Relaxed structures: Y11ErO18

A second Er atom was put on Y sites at different distances from the first, in Er-doped Y2O3. All runs used one cell of 30 atoms, in which the atoms and the lattice relaxed.

Y11ErO18 (P31m), spin-polarized, relaxed in PBEsol:
{"group": "P31m", "cell": {"a": 6.297, "c": 11.561}, "sites": [["Er", "1a", 0, 0, 0.8744], ["O", "1a", 0, 0, 0.177], ["O", "1a", 0, 0, 0.6763], ["O", "2b", "1/3", "2/3", 0.1763], ["O", "2b", "1/3", "2/3", 0.6773], ["O", "3c", 0, 0.3325, 0.8239], ["O", "3c", 0, 0.3332, 0.3232], ["O", "3c", 0, 0.6662, 0.5003], ["O", "3c", 0, 0.6664, 0], ["Y", "1a", 0, 0, 0.3756], ["Y", "2b", "1/3", "2/3", 0.3752], ["Y", "2b", "1/3", "2/3", 0.8761], ["Y", "3c", 0, 0.3326, 0.1238], ["Y", "3c", 0, 0.3336, 0.6244]]}

Y11ErO18 (P31m), spin-polarized, relaxed in r2SCAN:
{"group": "P31m", "cell": {"a": 6.328, "c": 11.681}, "sites": [["Er", "1a", 0, 0, 0.124], ["O", "1a", 0, 0, 0.3225], ["O", "1a", 0, 0, 0.8235], ["O", "2b", "1/3", "2/3", 0.323], ["O", "2b", "1/3", "2/3", 0.8238], ["O", "3c", 0, 0.3327, 0.4998], ["O", "3c", 0, 0.333, 0.0004], ["O", "3c", 0, 0.6665, 0.6768], ["O", "3c", 0, 0.6684, 0.1762], ["Y", "1a", 0, 0, 0.6247], ["Y", "2b", "1/3", "2/3", 0.1246], ["Y", "2b", "1/3", "2/3", 0.6247], ["Y", "3c", 0, 0.667, 0.876], ["Y", "3c", 0, 0.6673, 0.3751]]}
